Ba2SiGeO6 (P21)

This crystal was built from BaGeO3 (C2/m; itself made from BaPbO3 by substitution) by relaxing it anew from a structure of space group P212121, then replacing 50% of the Ge by Si in an ordered pattern.

Quantum ESPRESSO relaxed the cell in PBEsol, with PseudoDojo 0.4.1 norm-conserving PBEsol pseudopotentials, cutoffs of 80 Ry for the orbitals and 320 Ry for the density, and Gaussian smearing of 0.02 eV. That geometry also served for the hybrid r2SCAN0 (VASP).

Computing times, on virtual CPUs of a shared Intel Xeon server
Method | k-points | One run
PBEsol (Quantum ESPRESSO) | 5×4×2 | 2.5 min on 16 CPUs
r2SCAN (VASP) | 5×4×2 | not given
r2SCAN0 (VASP) | 3×2×1 | not given
One run is the wall time to compute the 20-atom cell from scratch, at fixed geometry with those k-points, plus any analysis of its bands, orbitals and charges, which differs between methods.

Property | Method and value
Band gap (eV) | PBEsol gives 3.97, r2SCAN0 gives 6.87
Formation energy (eV/atom) | PBEsol gives −2.682
Volume per atom (Å³) | PBEsol gives 16.32

In PBEsol the gap is indirect; the valence edge is mainly O p; the conduction edge is mainly O s, O p and Ge s.

At 0 K, the machine-learned potential MACE-MPA-0 finds it unstable, with imaginary vibration in a supercell of 80 atoms (down to 30i cm⁻¹). Its PBEsol energy of mixing from BaGeO3 and BaSiO3 in the P212121 structure is +4 meV/atom.

data_Ba2SiGeO6
_symmetry_space_group_name_H-M 'P21'
_symmetry_Int_Tables_number 4
_cell_length_a 4.573
_cell_length_b 12.65
_cell_length_c 5.643
_cell_angle_alpha 90
_cell_angle_beta 90.17
_cell_angle_gamma 90
loop_
_atom_site_label
_atom_site_fract_x
_atom_site_fract_y
_atom_site_fract_z
O1 0.5086 0.0954 0.5799
O2 0.986 0.4118 0.1072
O3 0.502 0.1682 0.1176
O4 0.0068 0.8238 0.3883
O5 0.9396 0.0535 0.2874
O6 0.4588 0.9556 0.2213
Si1 0.5775 0.0759 0.3039
Ge1 0.072 0.9261 0.1939
Ba1 0.0216 0.1361 0.8097
Ba2 0.4753 0.3537 0.3228